Computed properties of Cu3PTe4 (I-42m)

The starting structure is that of Li3SbS4 (I-42m), with S replaced by Te and Li replaced by Cu and Sb replaced by P.

How was it computed?
r2SCAN: meta-GGA DFT (VASP), gave the structure
PBEsol: plane-wave DFT (VASP), relaxed for itself
MACE-MPA-0: machine-learned potential, relaxed for itself

Computing times, on virtual CPUs of a shared Intel Xeon server
Method | k-points | One run
r2SCAN (VASP) | 9×9×9 | not given
r2SCAN (GPAW) | 9×9×9 | 5 min on 8 CPUs
PBEsol (VASP) | 9×9×9 | not given
MACE-MPA-0 | n/a | under 1 s on 1 CPU
One run is the wall time to compute the 8-atom cell from scratch, at fixed geometry with those k-points, plus any analysis of its bands, orbitals and charges, which differs between methods.

The formation energy's elemental references include orthorhombic P. The density of states is a broadened average over interpolated bands, and can be 20% or more from the value at the Fermi level itself.

What does the calculation predict?
Method | Formation energy (eV/atom) | Volume per atom (Å³) | Bulk modulus (GPa) | Density of states at E_F (states/eV per atom)
r2SCAN | −0.044 | 25.59 | n/a | 0.15
PBEsol | 0.022 | 25.03 | n/a | 0.21
MACE-MPA-0 | −0.036 | 26.26 | 48 | n/a

It has no band gap in r2SCAN, and the states at the Fermi level are mainly Te p and Cu d.

What is known of its stability?
At 0 K, MACE-MPA-0 finds no imaginary vibration in a supercell of 64 atoms.

Where are the atoms?
Tetragonal, I-42m (No. 121), with a = 5.927 Å, c = 11.653 Å
P 2a (0, 0, 0)
Cu 2b (0, 0, 1/2), 4d (0, 1/2, 1/4)
Te 8i (0.249, 0.249, 0.1283)